Computed properties of InGaTa2O8 (Cm)

InGaTa2O8 was modelled from InTaO4 (C2/m) by replacing 50% of the In by Fe in an ordered pattern, then replacing Fe by Ga.

HSE06: hybrid DFT (VASP), gave the structure
r2SCAN: meta-GGA DFT (VASP), relaxed for itself
PET-OMat-S: machine-learned potential, relaxed for itself

Computing times, on virtual CPUs of a shared Intel Xeon server
Method | k-points | One run
HSE06 (VASP) | 3×3×2 | 7.3 min on 16 CPUs
r2SCAN (VASP) | 6×6×4 | 2.5 min on 8 CPUs
PET-OMat-S | n/a | under 1 s on 1 CPU
One run is the wall time to compute the 12-atom cell from scratch, at fixed geometry with those k-points, plus any analysis of its bands, orbitals and charges, which differs between methods. Semilocal runs correct the energies, forces and stresses of HSE06 (VASP) for a coarse k-mesh, and a single run's time leaves them out.

The HSE06 k-mesh is coarse, which can put its gap about 0.1 eV off.

The crystal is monoclinic (Cm). Its primitive cell in fractional coordinates:
a, b, c = 6.742, 6.742, 6.774 Å; α, β, γ = 106.78°, 106.78°, 33.09°
O 0.0555 0.0555 0.3663
O 0.9512 0.9512 0.6269
O 0.1387 0.1387 0.0076
O 0.871 0.871 0.0078
O 0.2451 0.2451 0.6347
O 0.7428 0.7428 0.3399
O 0.3663 0.3663 0.3085
O 0.6285 0.6285 0.7053
Ga 0.1914 0.1914 0.2981
In 0.8058 0.8058 0.6943
Ta 0.1038 0.1038 0.7261
Ta 0.8999 0.8999 0.2846

Ta has 6 O at 1.80 to 2.33 Å; In has 6 O at 2.04 to 2.31 Å; Ga has 6 O at 1.88 to 2.24 Å.

At 0 K, PET-OMat-S finds no imaginary vibration at the zone centre.

Property | Method and value
Band gap (eV) | HSE06 gives 5.68, r2SCAN gives 4.53
Formation energy (eV/atom) | HSE06 gives −2.487, r2SCAN gives −2.626
Volume per atom (Å³) | HSE06 gives 13.36, r2SCAN gives 13.43, PET-OMat-S gives 13.83
Bulk modulus (GPa) | PET-OMat-S gives 161
Harmonic-mean hole mass (m_e) | r2SCAN gives 2.89

In HSE06 the gap is indirect.